Relaxed structures: SeS2

A uniaxial stress strained SeS2 along [010]. Positive strain is tensile. Indices refer to the conventional cell of the ordered crystal (C2). On the hexagonal axes of the simpler crystal in which S and Se aren't told apart, [010] is of the type <11-20>. The atoms and the rest of the lattice relaxed, so that the only stress is the imposed one.

SeS2 (C2), relaxed in rev-vdW-DF2 (Quantum ESPRESSO) (doubtful: it relaxed to a cell whose proportions differ from the given one's by over 8%):
{"group": "C2", "cell": {"a": 7.635, "b": 4.076, "c": 4.692, "beta": 90.6}, "sites": [["S", "4c", 0.0988, 0.6831, 0.6558], ["Se", "2a", 0, 0.031, 0]]}

SeS2 (C2), relaxed in BEEF-vdW (VASP) (doubtful: it relaxed to a cell whose proportions differ from the given one's by over 8%):
{"group": "C2", "cell": {"a": 8.595, "b": 4.85, "c": 4.622, "beta": 91.84}, "sites": [["S", "4c", 0.085, 0.2985, 0.3486], ["Se", "2a", 0, 0.0059, 0]]}

SeS2 (C2), +0.5% uniaxial strain along [010], relaxed in r2SCAN+D3(BJ) (VASP) (doubtful: two programs disagree under rev-vdW-DF2):
{"group": "C2", "cell": {"a": 7.678, "b": 4.358, "c": 4.593, "beta": 91.33}, "sites": [["S", "4c", 0.0947, 0.3085, 0.3469], ["Se", "2a", 0, 0.9858, 0]]}

SeS2 (C2), +0.5% uniaxial strain along [010], relaxed in rev-vdW-DF2 (Quantum ESPRESSO) (doubtful: it relaxed to a cell whose proportions differ from the given one's by over 8%):
{"group": "C2", "cell": {"a": 7.619, "b": 4.097, "c": 4.689, "beta": 90.45}, "sites": [["S", "4c", 0.0989, 0.6836, 0.6557], ["Se", "2a", 0, 0.0301, 0]]}

SeS2 (C2), +0.5% uniaxial strain along [010], relaxed in BEEF-vdW (VASP) (doubtful: it relaxed to a cell whose proportions differ from the given one's by over 8%):
{"group": "C2", "cell": {"a": 8.579, "b": 4.872, "c": 4.621, "beta": 92.15}, "sites": [["S", "4c", 0.0851, 0.2981, 0.3494], ["Se", "2a", 0, 0.0066, 0]]}

SeS2 (C2), +1% uniaxial strain along [010], relaxed in r2SCAN+D3(BJ) (VASP) (doubtful: two programs disagree under rev-vdW-DF2):
{"group": "C2", "cell": {"a": 7.657, "b": 4.379, "c": 4.591, "beta": 91.5}, "sites": [["S", "4c", 0.0948, 0.3082, 0.347], ["Se", "2a", 0, 0.9864, 0]]}

SeS2 (C2), +1% uniaxial strain along [010], relaxed in rev-vdW-DF2 (Quantum ESPRESSO) (doubtful: it relaxed to a cell whose proportions differ from the given one's by over 8%):
{"group": "C2", "cell": {"a": 7.601, "b": 4.117, "c": 4.687, "beta": 90.3}, "sites": [["S", "4c", 0.0989, 0.684, 0.6556], ["Se", "2a", 0, 0.0293, 0]]}

SeS2 (C2), +1% uniaxial strain along [010], relaxed in BEEF-vdW (VASP) (doubtful: it relaxed to a cell whose proportions differ from the given one's by over 8%):
{"group": "C2", "cell": {"a": 8.564, "b": 4.896, "c": 4.62, "beta": 92.18}, "sites": [["S", "4c", 0.0852, 0.2977, 0.3494], ["Se", "2a", 0, 0.0074, 0]]}

SeS2 (C2), +1.5% uniaxial strain along [010], relaxed in r2SCAN+D3(BJ) (VASP) (doubtful: two programs disagree under rev-vdW-DF2):
{"group": "C2", "cell": {"a": 7.633, "b": 4.401, "c": 4.589, "beta": 91.71}, "sites": [["S", "4c", 0.0949, 0.3079, 0.3473], ["Se", "2a", 0, 0.9871, 0]]}

SeS2 (C2), +1.5% uniaxial strain along [010], relaxed in rev-vdW-DF2 (Quantum ESPRESSO) (doubtful: it relaxed to a cell whose proportions differ from the given one's by over 8%):
{"group": "C2", "cell": {"a": 7.583, "b": 4.137, "c": 4.684, "beta": 90.15}, "sites": [["S", "4c", 0.099, 0.6844, 0.6555], ["Se", "2a", 0, 0.0285, 0]]}

SeS2 (C2), +1.5% uniaxial strain along [010], relaxed in BEEF-vdW (VASP) (doubtful: it relaxed to a cell whose proportions differ from the given one's by over 8%):
{"group": "C2", "cell": {"a": 8.547, "b": 4.921, "c": 4.619, "beta": 92.34}, "sites": [["S", "4c", 0.0853, 0.2973, 0.3497], ["Se", "2a", 0, 0.0082, 0]]}

SeS2 (C2), +1.5% uniaxial strain along [010], other dimensions held, relaxed in r2SCAN+D3(BJ) (VASP) (doubtful: two programs disagree under rev-vdW-DF2):
{"group": "C2", "cell": {"a": 7.7, "b": 4.401, "c": 4.595, "beta": 91.15}, "sites": [["S", "4c", 0.0943, 0.3074, 0.3462], ["Se", "2a", 0, 0.988, 0]]}

SeS2 (C2), +1.5% uniaxial strain along [010], other dimensions held, relaxed in rev-vdW-DF2 (Quantum ESPRESSO) (doubtful: it relaxed to a cell whose proportions differ from the given one's by over 8%):
{"group": "C2", "cell": {"a": 7.634, "b": 4.137, "c": 4.692, "beta": 90.59}, "sites": [["S", "4c", 0.0985, 0.6848, 0.6563], ["Se", "2a", 0, 0.0276, 0]]}

SeS2 (C2), +1.5% uniaxial strain along [010], other dimensions held, relaxed in BEEF-vdW (VASP) (doubtful: it relaxed to a cell whose proportions differ from the given one's by over 8%):
{"group": "C2", "cell": {"a": 8.594, "b": 4.921, "c": 4.622, "beta": 91.9}, "sites": [["S", "4c", 0.0849, 0.2971, 0.3486], ["Se", "2a", 0, 0.0085, 0]]}
